Relaxed structures from a DFT study of interstitial Au in Si (Fd-3m)

They can include metastable forms and reference structures, such as a clean host or a free molecule. Learned potentials proposed many of the starting structures, and made any amorphous part.

A periodic cell (AuSi128, charge -1), relaxed in r2SCAN:
129
Lattice="10.8887 -10.8887 0 10.8887 0 10.8887 0 -10.8887 10.8887" pbc="T T T"
Si 10.21 -8.849 2.042
Si 7.485 -6.122 2.041
Si 4.762 -3.405 2.047
Si 2.036 -0.68 2.046
Si 11.567 -12.93 3.413
Si 8.847 -10.209 3.402
Si 6.125 -7.486 3.403
Si 3.402 -4.765 3.413
Si 4.712 -0.733 4.706
Si 10.206 -11.567 4.769
Si 7.485 -8.848 4.762
Si 12.926 -8.846 4.764
Si 4.766 -6.127 4.769
Si 10.21 -6.124 4.763
Si 2.04 -3.404 4.772
Si 7.487 -3.409 4.763
Si 11.577 -15.644 6.139
Si 8.845 -12.933 6.131
Si 14.281 -12.94 6.137
Si 6.124 -10.209 6.129
Si 11.571 -10.208 6.13
Si 3.4 -7.487 6.131
Si 8.847 -7.486 6.129
Si 6.125 -4.763 6.13
Si 10.204 -14.291 7.494
Si 7.484 -11.571 7.491
Si 12.93 -11.566 7.492
Si 4.762 -8.849 7.491
Si 10.209 -8.846 7.49
Si 15.608 -8.838 7.489
Si 2.041 -6.129 7.493
Si 7.487 -6.124 7.49
Si 12.928 -6.117 7.491
Si 4.767 -3.404 7.491
Si 10.217 -3.407 7.491
Si 7.496 -0.727 7.485
Si 14.29 -15.652 8.85
Si 11.578 -18.38 8.86
Si 8.843 -15.641 8.861
Si 6.121 -12.935 8.853
Si 11.571 -12.931 8.851
Si 17.016 -12.942 8.857
Si 3.398 -10.212 8.853
Si 8.847 -10.209 8.854
Si 14.282 -10.207 8.859
Si 6.124 -7.486 8.854
Si 11.572 -7.483 8.853
Si 8.85 -4.762 8.853
Si 10.202 -17.02 10.209
Si 7.482 -14.291 10.215
Si 12.93 -14.292 10.213
Si 4.763 -11.57 10.211
Si 10.209 -11.571 10.214
Si 15.659 -11.564 10.208
Si 2.041 -8.851 10.214
Si 7.486 -8.848 10.214
Si 12.93 -8.844 10.213
Si 18.373 -8.844 10.239
Si 4.761 -6.124 10.214
Si 10.208 -6.125 10.212
Si 7.488 -3.404 10.213
Si 12.928 -3.403 10.217
Si 15.578 -6.045 10.272
Si 10.276 -0.749 10.264
Si 11.582 -21.1 11.588
Si 8.845 -18.376 11.585
Si 14.286 -18.379 11.576
Si 11.564 -15.658 11.571
Si 6.121 -15.635 11.592
Si 17.016 -15.649 11.575
Si 3.4 -12.931 11.579
Si 8.843 -12.935 11.577
Si 14.296 -12.927 11.572
Si 19.737 -12.945 11.588
Si 6.123 -10.21 11.579
Si 11.573 -10.206 11.575
Si 17.014 -10.207 11.583
Si 8.847 -7.486 11.579
Si 14.275 -7.485 11.589
Si 11.568 -4.764 11.58
Si 12.931 -17.013 12.933
Si 10.209 -14.292 12.934
Si 15.652 -14.293 12.934
Si 7.484 -11.574 12.931
Si 12.93 -11.572 12.934
Si 18.375 -11.571 12.929
Si 4.76 -8.848 12.932
Si 10.21 -8.849 12.931
Si 15.651 -8.846 12.93
Si 7.484 -6.123 12.932
Si 12.931 -6.126 12.936
Si 10.206 -3.4 12.935
Si 14.272 -21.096 14.283
Si 11.569 -18.378 14.292
Si 17.009 -18.374 14.282
Si 8.844 -15.653 14.292
Si 14.294 -15.656 14.302
Si 19.731 -15.637 14.285
Si 6.125 -12.949 14.283
Si 11.566 -12.929 14.303
Si 17.015 -12.93 14.292
Si 8.85 -10.215 14.28
Si 14.291 -10.206 14.292
Si 11.582 -7.489 14.286
Si 7.485 -8.852 15.606
Si 10.254 -6.076 15.603
Si 15.656 -17.017 15.662
Si 12.93 -14.293 15.655
Si 18.371 -14.287 15.653
Si 10.204 -11.568 15.662
Si 15.65 -11.571 15.653
Si 12.934 -8.849 15.653
Si 16.941 -21.173 16.951
Si 14.271 -18.369 17.019
Si 19.802 -18.31 16.958
Si 11.571 -15.651 17.022
Si 17.004 -15.631 17.02
Si 8.854 -12.956 17.018
Si 14.288 -12.933 17.022
Si 11.59 -10.218 17.019
Au 18.352 -19.728 18.402
Si 18.362 -16.965 18.381
Si 15.643 -14.288 18.38
Si 12.932 -11.579 18.381
Si 10.253 -8.859 18.377
Si 14.267 -15.629 19.748
Si 11.589 -12.953 19.749
Si 19.813 -21.176 19.817
Si 16.924 -18.287 19.83

A periodic cell (AuSi128, net moment 1 μB), relaxed in r2SCAN:
129
Lattice="10.8887 -10.8887 0 10.8887 0 10.8887 0 -10.8887 10.8887" pbc="T T T"
Si 10.207 -8.845 2.037
Si 7.486 -6.126 2.049
Si 4.768 -3.407 2.044
Si 2.043 -0.682 2.044
Si 11.575 -12.933 3.409
Si 8.861 -10.191 3.412
Si 6.127 -7.489 3.412
Si 3.406 -4.765 3.41
Si 10.213 -11.571 4.762
Si 12.932 -8.852 4.762
Si 7.492 -8.842 4.773
Si 4.767 -6.126 4.769
Si 10.203 -6.133 4.772
Si 2.045 -3.407 4.77
Si 7.488 -3.405 4.769
Si 4.768 -0.684 4.77
Si 11.573 -15.658 6.132
Si 8.873 -12.931 6.141
Si 14.295 -12.934 6.131
Si 11.568 -10.208 6.125
Si 3.408 -7.489 6.131
Si 8.851 -7.491 6.137
Si 6.128 -4.767 6.132
Si 6.166 -10.188 6.175
Si 10.217 -14.297 7.494
Si 7.504 -11.584 7.509
Si 12.931 -11.569 7.483
Si 10.213 -8.853 7.496
Si 15.657 -8.855 7.494
Si 4.768 -8.842 7.498
Si 2.048 -6.127 7.489
Si 7.489 -6.129 7.493
Si 12.944 -6.144 7.509
Si 4.768 -3.407 7.491
Si 10.202 -3.408 7.497
Si 7.487 -0.686 7.49
Si 11.563 -18.372 8.846
Si 8.832 -15.654 8.835
Si 14.291 -10.211 8.85
Si 14.297 -15.656 8.855
Si 6.13 -12.932 8.875
Si 11.573 -12.932 8.85
Si 17.016 -12.936 8.856
Si 3.403 -10.192 8.865
Si 8.861 -10.216 8.867
Si 6.131 -7.493 8.858
Si 11.575 -7.501 8.868
Si 8.851 -4.77 8.858
Si 10.187 -17.011 10.189
Si 7.492 -14.297 10.215
Si 12.932 -14.291 10.203
Si 4.759 -11.569 10.213
Si 10.222 -11.579 10.225
Si 15.651 -11.57 10.203
Si 7.493 -8.853 10.217
Si 12.939 -8.861 10.225
Si 2.035 -8.847 10.206
Si 18.372 -8.826 10.189
Si 4.77 -6.134 10.207
Si 10.213 -6.131 10.217
Si 15.657 -6.131 10.215
Si 7.492 -3.41 10.208
Si 12.93 -3.398 10.213
Si 10.208 -0.675 10.205
Si 11.534 -15.64 11.539
Si 17 -10.173 11.539
Si 11.57 -21.099 11.574
Si 8.842 -18.37 11.569
Si 14.293 -18.394 11.554
Si 6.128 -15.657 11.574
Si 17.053 -15.695 11.557
Si 3.405 -12.932 11.577
Si 8.844 -12.933 11.577
Si 14.297 -12.937 11.56
Si 19.752 -12.934 11.554
Si 6.119 -10.208 11.571
Si 11.588 -10.229 11.594
Si 8.864 -7.504 11.583
Si 14.293 -7.483 11.576
Si 11.569 -4.758 11.572
Si 12.845 -17.076 12.841
Si 15.683 -14.32 12.841
Si 18.439 -11.481 12.842
Si 10.2 -14.291 12.933
Si 7.481 -11.569 12.931
Si 4.76 -8.853 12.931
Si 10.223 -8.863 12.943
Si 15.651 -8.838 12.933
Si 7.506 -6.147 12.949
Si 12.931 -6.119 12.931
Si 10.213 -3.399 12.932
Si 12.951 -11.592 12.956
Si 14.203 -15.81 14.226
Si 17.174 -12.845 14.221
Si 14.294 -21.103 14.297
Si 11.553 -18.388 14.3
Si 17.021 -18.404 14.296
Si 8.849 -15.655 14.3
Si 19.764 -15.663 14.296
Si 6.126 -12.934 14.298
Si 11.555 -12.938 14.305
Si 8.845 -10.213 14.297
Si 14.296 -10.193 14.303
Si 11.574 -7.485 14.296
Au 15.34 -13.976 15.34
Si 15.636 -17.071 15.638
Si 18.432 -14.277 15.638
Si 12.835 -14.329 15.686
Si 10.201 -11.569 15.654
Si 15.689 -11.475 15.682
Si 7.493 -8.856 15.658
Si 12.931 -8.839 15.654
Si 10.217 -6.133 15.659
Si 17.018 -21.101 17.021
Si 14.291 -18.401 17.03
Si 19.723 -18.363 17.017
Si 16.98 -15.621 16.983
Si 8.85 -12.935 17.02
Si 11.533 -10.171 17.005
Si 11.546 -15.696 17.064
Si 14.208 -12.855 17.172
Si 18.357 -16.996 18.35
Si 15.635 -14.275 18.424
Si 12.84 -11.476 18.433
Si 10.188 -8.827 18.371
Si 19.732 -21.091 19.734
Si 17.015 -18.36 19.723
Si 14.29 -15.66 19.764
Si 11.553 -12.932 19.751

A periodic cell (AuSi128, charge +1), relaxed in r2SCAN with forces of up to 0.11 eV/Å left:
129
Lattice="10.8887 -10.8887 0 10.8887 0 10.8887 0 -10.8887 10.8887" pbc="T T T"
Si 10.209 -8.846 2.04
Si 7.487 -6.118 2.033
Si 4.769 -3.407 2.049
Si 2.044 -0.682 2.043
Si 11.571 -12.928 3.403
Si 8.853 -10.206 3.403
Si 6.139 -7.468 3.401
Si 3.403 -4.762 3.408
Si 10.212 -11.568 4.764
Si 7.489 -8.846 4.758
Si 12.931 -8.849 4.764
Si 4.776 -6.116 4.766
Si 10.209 -6.125 4.758
Si 2.045 -3.398 4.764
Si 7.474 -3.417 4.766
Si 4.761 -0.682 4.765
Si 11.577 -15.649 6.124
Si 8.861 -12.931 6.128
Si 14.292 -12.93 6.127
Si 6.145 -10.209 6.13
Si 11.569 -10.207 6.124
Si 8.844 -7.48 6.118
Si 6.127 -4.769 6.134
Si 3.483 -7.444 6.211
Si 10.217 -14.295 7.489
Si 7.496 -11.574 7.485
Si 12.932 -11.568 7.482
Si 4.803 -8.867 7.525
Si 15.657 -8.855 7.489
Si 10.205 -8.842 7.474
Si 2.043 -6.111 7.503
Si 7.491 -6.129 7.494
Si 12.937 -6.132 7.486
Si 4.765 -3.403 7.485
Si 10.227 -3.439 7.527
Si 7.468 -0.682 7.508
Si 8.843 -15.648 8.84
Si 6.109 -12.921 8.828
Si 11.576 -12.929 8.844
Si 8.848 -10.203 8.836
Si 14.291 -10.212 8.845
Si 11.565 -7.483 8.835
Si 11.57 -18.365 8.855
Si 14.304 -15.653 8.852
Si 17.011 -12.941 8.858
Si 3.41 -10.209 8.868
Si 6.15 -7.489 8.873
Si 8.852 -4.789 8.875
Si 10.199 -17.014 10.202
Si 7.466 -14.287 10.184
Si 12.93 -14.305 10.198
Si 4.765 -11.574 10.217
Si 10.202 -11.568 10.186
Si 15.661 -11.569 10.203
Si 7.506 -8.857 10.228
Si 2.037 -8.848 10.212
Si 12.931 -8.834 10.184
Si 18.377 -8.837 10.201
Si 4.771 -6.13 10.216
Si 10.218 -6.145 10.23
Si 15.652 -6.1 10.183
Si 7.491 -3.409 10.216
Si 12.937 -3.402 10.217
Si 10.21 -0.675 10.211
Si 14.369 -13.014 11.534
Si 8.814 -12.91 11.533
Si 11.576 -10.208 11.524
Si 14.277 -7.449 11.532
Si 11.57 -21.098 11.574
Si 8.848 -18.374 11.57
Si 14.285 -18.371 11.567
Si 11.569 -15.667 11.553
Si 17.035 -15.673 11.576
Si 6.123 -15.646 11.562
Si 3.408 -12.934 11.58
Si 19.733 -12.923 11.567
Si 6.115 -10.204 11.569
Si 17.029 -10.206 11.553
Si 8.872 -7.512 11.599
Si 11.566 -4.753 11.568
Si 10.137 -14.329 12.847
Si 13.007 -11.605 12.76
Si 15.701 -8.765 12.848
Si 12.924 -17.017 12.932
Si 7.465 -11.569 12.922
Si 18.38 -11.561 12.931
Si 4.753 -8.846 12.928
Si 7.503 -6.141 12.941
Si 12.931 -6.103 12.921
Si 10.208 -3.391 12.928
Si 15.688 -14.326 12.957
Si 10.241 -8.878 12.962
Si 14.458 -10.134 14.237
Si 14.29 -21.098 14.292
Si 11.568 -18.379 14.292
Si 17.003 -18.375 14.287
Si 8.839 -15.658 14.289
Si 14.296 -15.673 14.294
Si 19.737 -15.64 14.286
Si 11.488 -13.096 14.262
Si 6.124 -12.93 14.297
Si 17.035 -12.933 14.294
Si 8.809 -10.218 14.297
Si 11.579 -7.445 14.296
Au 12.206 -10.855 14.925
Si 15.687 -11.562 15.648
Si 15.652 -17.023 15.66
Si 12.926 -14.329 15.653
Si 18.385 -14.289 15.659
Si 10.034 -11.652 15.712
Si 7.465 -8.843 15.65
Si 13.011 -8.681 15.698
Si 10.203 -6.103 15.651
Si 17.011 -21.104 17.014
Si 14.294 -18.386 17.017
Si 19.704 -18.343 16.989
Si 11.569 -15.672 17.023
Si 17 -15.637 17.005
Si 14.264 -12.901 16.984
Si 8.795 -13.014 17.106
Si 11.516 -10.163 17.17
Si 15.631 -14.266 18.347
Si 18.357 -16.994 18.37
Si 12.93 -11.567 18.411
Si 10.137 -8.773 18.405
Si 19.728 -21.096 19.743
Si 17.011 -18.369 19.729
Si 14.286 -15.632 19.716
Si 11.572 -12.936 19.756

A periodic cell (AuSi128, charge +1), relaxed in r2SCAN with forces of up to 0.12 eV/Å left:
129
Lattice="10.8887 -10.8887 0 10.8887 0 10.8887 0 -10.8887 10.8887" pbc="T T T"
Si 4.703 -3.346 1.884
Si 10.189 -8.826 2.051
Si 7.451 -6.086 2.082
Si 2.006 -0.642 2.07
Si 11.552 -12.928 3.409
Si 8.848 -10.214 3.403
Si 6.109 -7.53 3.413
Si 3.248 -4.83 3.364
Au 5.554 -4.182 4.002
Si 10.203 -11.568 4.769
Si 7.489 -8.867 4.765
Si 12.932 -8.839 4.77
Si 4.67 -6.3 4.822
Si 10.231 -6.125 4.766
Si 2.011 -3.408 4.763
Si 7.667 -3.304 4.819
Si 4.771 -0.647 4.764
Si 11.55 -15.651 6.135
Si 14.322 -12.96 6.098
Si 8.841 -12.927 6.13
Si 6.119 -10.21 6.131
Si 11.585 -10.223 6.122
Si 8.879 -7.516 6.105
Si 3.312 -7.54 6.222
Si 6.166 -4.811 6.282
Si 10.203 -14.285 7.488
Si 7.483 -11.565 7.489
Si 12.957 -11.594 7.458
Si 4.764 -8.86 7.508
Si 10.228 -8.864 7.482
Si 15.648 -8.839 7.489
Si 7.556 -6.191 7.514
Si 2.004 -6.104 7.529
Si 12.929 -6.119 7.489
Si 4.766 -3.403 7.523
Si 10.225 -3.4 7.509
Si 7.467 -0.639 7.53
Si 8.851 -15.656 8.843
Si 6.122 -12.928 8.846
Si 11.585 -12.931 8.834
Si 8.85 -10.207 8.845
Si 14.294 -10.223 8.833
Si 11.571 -7.487 8.845
Si 11.547 -18.374 8.877
Si 14.288 -15.649 8.872
Si 17.013 -12.925 8.871
Si 3.396 -10.209 8.86
Si 6.126 -7.49 8.857
Si 8.854 -4.763 8.859
Si 10.191 -17.009 10.229
Si 7.495 -14.288 10.186
Si 12.929 -14.284 10.215
Si 4.767 -11.559 10.204
Si 10.228 -11.566 10.187
Si 15.649 -11.566 10.215
Si 12.93 -8.866 10.186
Si 2.038 -8.843 10.218
Si 7.492 -8.843 10.205
Si 18.372 -8.826 10.231
Si 4.769 -6.123 10.214
Si 10.208 -6.129 10.206
Si 15.652 -6.131 10.187
Si 7.487 -3.406 10.214
Si 12.923 -3.403 10.205
Si 10.206 -0.674 10.219
Si 6.118 -15.643 11.526
Si 8.881 -12.944 11.537
Si 3.324 -12.848 11.539
Si 14.307 -7.519 11.537
Si 11.547 -21.072 11.581
Si 14.296 -18.375 11.574
Si 8.817 -18.341 11.607
Si 11.579 -15.655 11.569
Si 17.013 -15.651 11.578
Si 14.29 -12.927 11.579
Si 19.737 -12.934 11.573
Si 6.128 -10.194 11.559
Si 11.572 -10.209 11.568
Si 17.017 -10.215 11.57
Si 8.845 -7.481 11.574
Si 11.558 -4.765 11.561
Si 12.938 -17.013 12.931
Si 10.235 -14.285 12.92
Si 15.652 -14.288 12.934
Si 12.929 -11.565 12.934
Si 18.376 -11.574 12.93
Si 7.561 -11.526 12.855
Si 15.649 -8.87 12.921
Si 4.771 -8.842 12.932
Si 10.21 -8.846 12.924
Si 12.892 -6.199 12.857
Si 7.486 -6.122 12.934
Si 10.206 -3.408 12.931
Si 14.291 -21.077 14.299
Si 11.577 -18.374 14.293
Si 17.015 -18.37 14.296
Si 14.293 -15.651 14.296
Si 19.734 -15.651 14.297
Si 8.895 -15.633 14.302
Si 11.575 -12.927 14.3
Si 17.014 -12.93 14.296
Si 6.195 -12.77 14.252
Si 8.859 -10.196 14.294
Si 14.289 -10.211 14.3
Si 11.559 -7.495 14.295
Si 15.653 -17.01 15.655
Si 12.934 -14.289 15.654
Si 18.374 -14.289 15.655
Si 10.221 -11.553 15.654
Si 15.652 -11.57 15.655
Si 12.915 -8.859 15.655
Si 7.488 -8.843 15.65
Si 10.205 -6.125 15.651
Si 17.013 -21.076 17.024
Si 14.291 -18.366 17.02
Si 19.737 -18.376 17.015
Si 17.015 -15.652 17.016
Si 11.574 -15.644 17.02
Si 14.293 -12.93 17.018
Si 11.568 -10.207 17.029
Si 8.902 -12.838 17.113
Si 18.377 -17.014 18.371
Si 15.654 -14.29 18.373
Si 12.934 -11.571 18.377
Si 10.205 -8.842 18.383
Si 17.018 -18.377 19.733
Si 14.292 -15.646 19.736
Si 11.572 -12.921 19.749
Si 19.736 -21.072 19.767

A periodic cell (AuSi54, charge +1), relaxed in r2SCAN with forces of up to 0.24 eV/Å left:
55
Lattice="8.1665 -8.1665 0 8.1665 0 8.1665 0 -8.1665 8.1665" pbc="T T T"
Si 4.748 -3.373 2.012
Si 2.029 -0.655 2.038
Si 7.46 -6.068 2.07
Si 8.827 -10.183 3.387
Si 6.114 -7.467 3.408
Si 3.411 -4.775 3.352
Si 4.693 -0.616 4.601
Si 4.745 -6.118 4.744
Si 1.987 -3.46 4.663
Si 7.469 -8.833 4.754
Si 10.153 -6.067 4.789
Si 7.424 -3.334 4.797
Si 8.831 -12.908 6.12
Si 11.365 -10.28 6.08
Si 6.111 -10.186 6.122
Si 3.393 -7.468 6.122
Si 8.812 -7.469 6.123
Si 6.095 -4.777 6.12
Au 13.524 -9.42 6.829
Si 7.471 -11.543 7.472
Si 4.751 -8.826 7.472
Si 10.152 -8.835 7.477
Si 2.029 -6.103 7.467
Si 7.462 -6.115 7.476
Si 12.936 -6.052 7.471
Si 4.675 -3.549 7.516
Si 10.208 -3.373 7.475
Si 7.642 -0.575 7.498
Si 6.121 -12.892 8.85
Si 3.388 -10.173 8.84
Si 6.096 -7.464 8.842
Si 11.596 -7.495 8.8
Si 8.866 -4.774 8.809
Si 8.867 -15.558 8.914
Si 11.478 -12.94 8.917
Si 8.817 -10.192 8.851
Si 14.332 -10.241 8.975
Si 10.234 -6.137 10.148
Si 10.159 -11.529 10.239
Si 7.466 -8.82 10.183
Si 12.925 -8.832 10.228
Si 4.743 -6.105 10.205
Si 7.54 -3.445 10.206
Si 14.272 -12.9 11.547
Si 6.098 -10.175 11.53
Si 8.871 -7.481 11.518
Si 11.485 -15.56 11.552
Si 8.79 -12.866 11.617
Si 11.562 -10.188 11.575
Si 7.554 -6.057 12.823
Si 12.925 -11.544 12.921
Si 10.212 -8.819 12.909
Si 14.378 -15.444 14.237
Si 11.557 -12.89 14.286
Si 8.87 -10.173 14.283

A periodic cell (AuSi128, charge +1), relaxed in r2SCAN with forces of up to 0.11 eV/Å left:
129
Lattice="10.8887 -10.8887 0 10.8887 0 10.8887 0 -10.8887 10.8887" pbc="T T T"
Si 10.2 -8.843 2.033
Si 7.484 -6.119 2.046
Si 2.04 -0.684 2.013
Si 4.759 -3.383 2.058
Si 11.588 -12.968 3.359
Si 8.833 -10.206 3.383
Si 6.124 -7.488 3.4
Si 3.405 -4.768 3.4
Si 12.88 -8.798 4.595
Si 10.155 -11.658 4.668
Si 7.48 -8.852 4.757
Si 4.763 -6.129 4.759
Si 10.173 -6.087 4.787
Si 2.039 -3.422 4.754
Si 7.468 -3.383 4.772
Si 4.733 -0.646 4.792
Si 11.567 -15.655 6.129
Si 14.282 -12.964 6.127
Si 8.833 -12.942 6.124
Si 11.392 -10.299 6.074
Si 6.121 -10.206 6.123
Si 3.402 -7.486 6.123
Si 8.824 -7.483 6.123
Si 6.122 -4.769 6.12
Au 13.556 -9.464 6.836
Si 10.194 -14.301 7.482
Si 12.855 -11.727 7.532
Si 7.479 -11.569 7.478
Si 10.163 -8.859 7.478
Si 4.761 -8.845 7.482
Si 15.816 -8.767 7.528
Si 2.041 -6.126 7.482
Si 7.477 -6.124 7.484
Si 12.944 -6.076 7.479
Si 4.764 -3.421 7.483
Si 10.209 -3.39 7.484
Si 7.507 -0.678 7.483
Si 11.57 -18.373 8.844
Si 14.282 -15.654 8.848
Si 17.051 -12.966 8.819
Si 6.124 -12.929 8.845
Si 3.402 -10.207 8.844
Si 6.117 -7.484 8.847
Si 11.602 -7.517 8.811
Si 8.866 -4.78 8.831
Si 8.846 -15.651 8.855
Si 11.486 -12.974 8.928
Si 8.82 -10.209 8.855
Si 14.339 -10.264 9.006
Si 10.211 -17.014 10.205
Si 7.482 -14.286 10.209
Si 12.927 -14.301 10.221
Si 4.763 -11.567 10.201
Si 15.732 -11.647 10.236
Si 10.172 -11.548 10.242
Si 2.041 -8.844 10.2
Si 7.476 -8.841 10.208
Si 18.387 -8.841 10.223
Si 10.234 -6.15 10.173
Si 4.759 -6.121 10.204
Si 15.634 -6.086 10.243
Si 7.512 -3.425 10.197
Si 12.926 -3.39 10.208
Si 10.207 -0.671 10.204
Si 12.934 -8.851 10.252
Si 8.864 -7.489 11.548
Si 11.574 -4.78 11.546
Si 11.567 -21.087 11.563
Si 8.849 -18.365 11.574
Si 14.284 -18.37 11.562
Si 11.562 -15.652 11.573
Si 17.016 -15.652 11.558
Si 6.124 -15.628 11.593
Si 3.407 -12.931 11.563
Si 8.826 -12.93 11.591
Si 14.29 -12.937 11.572
Si 19.738 -12.93 11.559
Si 6.127 -10.212 11.562
Si 11.56 -10.208 11.594
Si 17.023 -10.206 11.573
Si 14.292 -7.476 11.592
Si 12.929 -17.002 12.92
Si 10.205 -14.287 12.934
Si 15.66 -14.285 12.919
Si 7.47 -11.563 12.945
Si 12.937 -11.568 12.931
Si 18.373 -11.573 12.92
Si 15.654 -8.851 12.93
Si 4.77 -8.843 12.901
Si 10.204 -8.84 12.935
Si 7.509 -6.12 12.9
Si 12.925 -6.119 12.934
Si 10.207 -3.424 12.898
Si 14.29 -21.094 14.243
Si 17.053 -18.391 14.247
Si 11.494 -18.295 14.261
Si 19.739 -15.653 14.286
Si 8.825 -15.627 14.297
Si 14.292 -15.635 14.269
Si 6.099 -12.902 14.32
Si 11.573 -12.928 14.289
Si 17.011 -12.925 14.289
Si 8.853 -10.209 14.288
Si 14.292 -10.206 14.292
Si 11.569 -7.484 14.295
Si 15.743 -16.956 15.554
Si 12.939 -14.284 15.645
Si 18.375 -14.289 15.639
Si 10.215 -11.566 15.647
Si 15.652 -11.565 15.649
Si 7.509 -8.841 15.641
Si 12.931 -8.845 15.65
Si 10.208 -6.122 15.651
Si 17.052 -21.085 17.014
Si 19.741 -18.37 17.017
Si 14.388 -18.19 16.964
Si 11.568 -15.626 17.011
Si 17.028 -15.637 17.012
Si 8.853 -12.925 17.009
Si 14.293 -12.925 17.011
Si 11.571 -10.206 17.011
Si 18.386 -16.999 18.371
Si 15.654 -14.284 18.366
Si 12.931 -11.565 18.371
Si 10.212 -8.844 18.37
Si 19.739 -21.084 19.736
Si 14.294 -15.623 19.745
Si 11.569 -12.92 19.736
Si 17.059 -18.292 19.818

A periodic cell (AuSi54, net moment 1 μB), relaxed in r2SCAN:
55
Lattice="8.1665 -8.1665 0 8.1665 0 8.1665 0 -8.1665 8.1665" pbc="T T T"
Si 4.761 -3.403 2.023
Si 7.441 -6.101 2.091
Si 2.035 -0.682 2.055
Si 8.774 -10.132 3.416
Si 3.395 -4.749 3.383
Si 6.08 -7.44 3.479
Si 2 -3.353 4.606
Si 4.837 -0.647 4.675
Si 7.444 -8.804 4.799
Si 4.714 -6.071 4.823
Si 10.22 -6.123 4.756
Si 7.499 -3.394 4.756
Si 8.682 -13.014 6.102
Si 6.107 -10.214 6.135
Si 11.656 -10.038 6.098
Si 3.384 -7.525 6.147
Si 8.852 -7.465 6.135
Si 6.165 -4.74 6.148
Au 2.766 -4.121 6.757
Si 7.449 -11.585 7.47
Si 4.756 -8.863 7.483
Si 10.223 -8.803 7.472
Si 1.949 -6.288 7.525
Si 7.506 -6.11 7.485
Si 12.933 -6.124 7.474
Si 10.208 -3.397 7.484
Si 4.933 -3.306 7.522
Si 7.482 -0.672 7.488
Si 8.892 -10.251 8.796
Si 6.161 -7.519 8.817
Si 8.767 -15.681 8.946
Si 6.111 -12.933 8.858
Si 3.389 -10.204 8.86
Si 14.321 -10.124 8.944
Si 11.575 -7.47 8.858
Si 8.847 -4.744 8.861
Si 11.603 -12.964 8.995
Si 7.528 -8.884 10.141
Si 10.216 -11.576 10.232
Si 4.824 -6.182 10.197
Si 10.214 -6.113 10.192
Si 7.491 -3.391 10.223
Si 12.909 -8.8 10.259
Si 6.164 -10.224 11.527
Si 8.867 -7.52 11.526
Si 11.575 -15.644 11.559
Si 8.85 -12.924 11.59
Si 14.285 -12.932 11.559
Si 11.566 -10.213 11.589
Si 7.459 -6.191 12.843
Si 12.931 -11.58 12.924
Si 10.204 -8.856 12.921
Si 14.297 -15.653 14.289
Si 11.567 -12.928 14.298
Si 8.844 -10.201 14.305

A periodic cell (AuSi54, charge +1), relaxed in HSE06:
55
Lattice="8.1665 -8.1665 0 8.1665 0 8.1665 0 -8.1665 8.1665" pbc="T T T"
Si 7.439 -6.062 2.002
Si 4.744 -3.379 2.083
Si 1.962 -0.593 2.061
Si 8.851 -10.195 3.416
Si 6.1 -7.428 3.379
Si 3.397 -4.744 3.442
Si 7.53 -8.739 4.686
Si 10.127 -6.143 4.682
Si 4.765 -6.094 4.778
Si 2.039 -3.379 4.785
Si 7.465 -3.396 4.778
Si 4.748 -0.671 4.785
Si 6.287 -10.088 6.09
Si 8.851 -7.465 6.149
Si 8.857 -12.905 6.157
Si 11.565 -10.197 6.153
Si 3.427 -7.443 6.162
Si 6.118 -4.75 6.159
Si 7.505 -11.526 7.487
Si 10.209 -8.832 7.497
Si 2.049 -6.098 7.499
Si 7.481 -6.116 7.503
Si 12.9 -6.137 7.495
Si 4.759 -3.389 7.503
Si 7.467 -0.679 7.5
Si 4.865 -8.67 7.557
Si 10.025 -3.509 7.573
Si 8.8 -15.598 8.829
Si 6.075 -12.868 8.817
Si 11.574 -12.916 8.87
Si 8.859 -10.191 8.869
Si 14.285 -10.207 8.87
Si 11.562 -7.485 8.876
Si 3.335 -10.155 9.01
Si 6.21 -7.438 8.973
Si 8.785 -4.845 8.986
Si 10.214 -11.551 10.21
Si 12.931 -8.836 10.208
Si 4.757 -6.108 10.237
Si 7.527 -8.865 10.278
Si 10.225 -6.158 10.28
Si 7.465 -3.388 10.251
Si 8.804 -12.889 11.544
Si 11.565 -15.65 11.58
Si 14.365 -13.01 11.593
Si 6.109 -10.199 11.608
Si 11.588 -10.206 11.56
Si 8.89 -7.528 11.658
Si 13.018 -11.586 12.794
Si 10.254 -8.89 13.008
Si 7.529 -6.16 12.999
Si 14.272 -15.655 14.324
Si 11.453 -13.083 14.284
Si 8.81 -10.232 14.335
Au 12.188 -10.834 14.935

A periodic cell (AuSi54, net moment 1 μB), relaxed in HSE06:
55
Lattice="8.1665 -8.1665 0 8.1665 0 8.1665 0 -8.1665 8.1665" pbc="T T T"
Si 2.002 -0.649 1.978
Si 7.45 -6.106 2.057
Si 4.655 -3.3 2.066
Si 8.819 -10.17 3.35
Si 6.122 -7.491 3.414
Si 3.395 -4.773 3.389
Si 4.759 -6.123 4.747
Si 7.473 -3.409 4.749
Si 2.08 -3.313 4.656
Si 4.667 -0.726 4.654
Si 7.479 -8.851 4.756
Si 10.199 -6.128 4.756
Si 8.999 -12.837 6.048
Si 6.13 -10.207 6.132
Si 11.564 -10.209 6.132
Si 3.421 -7.492 6.122
Si 8.839 -7.49 6.122
Si 6.119 -4.771 6.116
Au 7.155 -13.969 7.16
Si 7.521 -11.479 7.509
Si 10.199 -8.853 7.479
Si 4.77 -8.85 7.471
Si 12.827 -6.175 7.514
Si 2.086 -6.108 7.451
Si 7.48 -6.128 7.472
Si 4.761 -3.411 7.472
Si 10.2 -3.419 7.471
Si 7.457 -0.734 7.454
Si 8.791 -15.608 8.795
Si 3.353 -10.169 8.818
Si 6.124 -7.489 8.841
Si 8.841 -4.776 8.844
Si 11.581 -12.936 8.851
Si 8.883 -10.198 8.895
Si 14.283 -10.23 8.852
Si 11.543 -7.54 8.895
Si 6.025 -12.857 8.994
Si 10.223 -11.593 10.225
Si 12.939 -8.875 10.227
Si 7.484 -8.844 10.201
Si 4.771 -6.125 10.195
Si 10.197 -6.137 10.203
Si 7.475 -3.419 10.194
Si 11.52 -15.634 11.518
Si 8.836 -12.942 11.579
Si 14.299 -12.949 11.564
Si 6.123 -10.21 11.558
Si 11.587 -10.24 11.6
Si 8.88 -7.532 11.566
Si 7.513 -6.159 12.84
Si 10.226 -8.876 12.948
Si 12.951 -11.602 12.951
Si 14.185 -15.812 14.224
Si 11.557 -12.951 14.3
Si 8.84 -10.237 14.29
